Trigonal Mg2ZrSnO6 from first principles

The starting structure is a calculated one from the Alexandria database (agm004949057).

r2SCAN: meta-GGA DFT (VASP), gave the structure
HSE06: hybrid DFT (VASP), relaxed for itself
PBEsol: plane-wave DFT (VASP), relaxed for itself

Computing times, on virtual CPUs of a shared Intel Xeon server
Method | k-points | One run
r2SCAN (VASP) | 5×5×5 | 2.7 min on 1 CPU
PBEsol (VASP) | 5×5×5 | 58 s on 1 CPU
TPSS (VASP) | 5×5×5 | 2.7 min on 1 CPU
HLE17 (VASP) | 5×5×5 | 3 min on 1 CPU
RS-DDH (VASP) | 3×3×3 | 3.6 min on 4 CPUs
HSE06 (VASP) | 3×3×3 | 2.8 min on 16 CPUs
RPA@r2SCAN (VASP) | n/a | 52 min on 16 CPUs
One run is the wall time to compute the 10-atom cell from scratch, at fixed geometry with those k-points, plus any analysis of its bands, orbitals and charges, which differs between methods. One run of RS-DDH (VASP) leaves out the run for its permittivity. Semilocal runs correct the energies, forces and stresses of HSE06 (VASP) for a coarse k-mesh, and a single run's time leaves them out. The RPA's time for a cell covers about twenty starts of its program, on the primitive cell and several k-meshes, which count as one run.

The HSE06 k-mesh is coarse, which can put its gap about 0.05 eV off.

The crystal is trigonal (R3). Its primitive cell in fractional coordinates:
a, b, c = 5.617, 5.617, 5.617 Å; α, β, γ = 55.84°, 55.84°, 55.84°
O 0.5899 0.901 0.1955
O 0.901 0.1955 0.5899
O 0.1955 0.5899 0.901
O 0.3958 0.0937 0.6936
O 0.0937 0.6936 0.3958
O 0.6936 0.3958 0.0937
Mg 0.9998 0.9998 0.9998
Mg 0.5035 0.5035 0.5035
Zr 0.7901 0.7901 0.7901
Sn 0.2936 0.2936 0.2936

At 0 K, PBEsol finds no imaginary vibration at the zone centre. The RPA's numerical error is about 5 meV per atom in a crystal with a clear gap and 15 in one without, or at times three times that, so it doesn't resolve smaller differences. In RPA@r2SCAN (VASP), at the r2SCAN geometry, this crystal's formation energy from the elements is −2.882 eV/atom.

Property | Method and value
Band gap (eV) | r2SCAN gives 4.77, HSE06 gives 5.90, PBEsol gives 3.94
Formation energy (eV/atom) | r2SCAN gives −2.899, HSE06 gives −2.732, PBEsol gives −2.706
Volume per atom (Å³) | r2SCAN gives 11.32, HSE06 gives 11.28, PBEsol gives 11.34
Mean static permittivity | PBEsol gives 14.7
Bulk modulus (GPa) | r2SCAN gives 172, PBEsol gives 163
Harmonic-mean electron mass (m_e) | r2SCAN gives 0.496, HSE06 gives 0.462, PBEsol gives 0.457

In r2SCAN the gap is indirect; the valence edge is mainly O p; the conduction edge is mainly Sn s, O s and O p. HLE17 in the program VASP disagrees on the harmonic-mean electron mass, giving 1.248 m_e.